Relaxed structures: MgInAl

One point defect at a time was put into MgInAl: In-on-Mg antisite; Al vacancy; In vacancy. The perfect cell has 27 atoms. Its lattice was held, and the atoms relaxed.

A neutral In-on-Mg antisite in MgInAl (I4mm), 27-atom cell, relaxed in r2SCAN:
{"group": "I4mm", "cell": {"a": 9.399, "c": 12.795}, "sites": [["Al", "2a", 0, 0, 0.6839], ["Al", "8c", 0.1915, 0.1915, 0.1752], ["Al", "8d", 0, 0.3211, 0.6833], ["In", "2a", 0, 0, 0.0293], ["In", "2a", 0, 0, 0.2902], ["In", "8c", 0.1615, 0.1615, 0.5064], ["In", "8d", 0, 0.3373, 0.0193], ["Mg", "8c", 0.1639, 0.1639, 0.8456], ["Mg", "8d", 0, 0.3322, 0.3312]]}

A neutral In-on-Mg antisite in MgInAl (I4mm), 27-atom cell, relaxed in PBEsol:
{"group": "I4mm", "cell": {"a": 9.408, "c": 12.719}, "sites": [["Al", "2a", 0, 0, 0.6826], ["Al", "8c", 0.1876, 0.1876, 0.175], ["Al", "8d", 0, 0.3227, 0.6817], ["In", "2a", 0, 0, 0.0296], ["In", "2a", 0, 0, 0.2989], ["In", "8c", 0.1621, 0.1621, 0.5071], ["In", "8d", 0, 0.3369, 0.0184], ["Mg", "8c", 0.1641, 0.1641, 0.8449], ["Mg", "8d", 0, 0.3332, 0.332]]}

A neutral Al vacancy in MgInAl (I4mm), 27-atom cell, relaxed in r2SCAN:
{"group": "I4mm", "cell": {"a": 9.399, "c": 12.795}, "sites": [["Al", "8c", 0.1536, 0.1536, 0.1802], ["Al", "8d", 0, 0.3515, 0.679], ["In", "2a", 0, 0, 0.9906], ["In", "8c", 0.1669, 0.1669, 0.5279], ["In", "8d", 0, 0.3268, 0.0088], ["Mg", "2a", 0, 0, 0.3513], ["Mg", "8c", 0.1687, 0.1687, 0.8202], ["Mg", "8d", 0, 0.3292, 0.3407]]}

A neutral Al vacancy in MgInAl (I4mm), 27-atom cell, relaxed in PBEsol:
{"group": "I4mm", "cell": {"a": 9.408, "c": 12.719}, "sites": [["Al", "8c", 0.1539, 0.1539, 0.1797], ["Al", "8d", 0, 0.3515, 0.6783], ["In", "2a", 0, 0, 0.9917], ["In", "8c", 0.1668, 0.1668, 0.5284], ["In", "8d", 0, 0.3265, 0.0085], ["Mg", "2a", 0, 0, 0.3519], ["Mg", "8c", 0.1681, 0.1681, 0.8199], ["Mg", "8d", 0, 0.3288, 0.3417]]}

A neutral In vacancy in MgInAl (I4mm), 27-atom cell, relaxed in r2SCAN:
{"group": "I4mm", "cell": {"a": 9.399, "c": 12.795}, "sites": [["Al", "2a", 0, 0, 0.0127], ["Al", "8c", 0.1579, 0.1579, 0.5131], ["Al", "8d", 0, 0.3424, 0.009], ["In", "8c", 0.1683, 0.1683, 0.8512], ["In", "8d", 0, 0.3138, 0.3447], ["Mg", "2a", 0, 0, 0.6762], ["Mg", "8c", 0.1682, 0.1682, 0.1622], ["Mg", "8d", 0, 0.3342, 0.6725]]}

A neutral In vacancy in MgInAl (I4mm), 27-atom cell, relaxed in PBEsol:
{"group": "I4mm", "cell": {"a": 9.408, "c": 12.719}, "sites": [["Al", "2a", 0, 0, 0.0106], ["Al", "8c", 0.1577, 0.1577, 0.513], ["Al", "8d", 0, 0.3437, 0.0082], ["In", "8c", 0.1686, 0.1686, 0.8513], ["In", "8d", 0, 0.3127, 0.3443], ["Mg", "2a", 0, 0, 0.6781], ["Mg", "8c", 0.1676, 0.1676, 0.1621], ["Mg", "8d", 0, 0.3344, 0.6738]]}
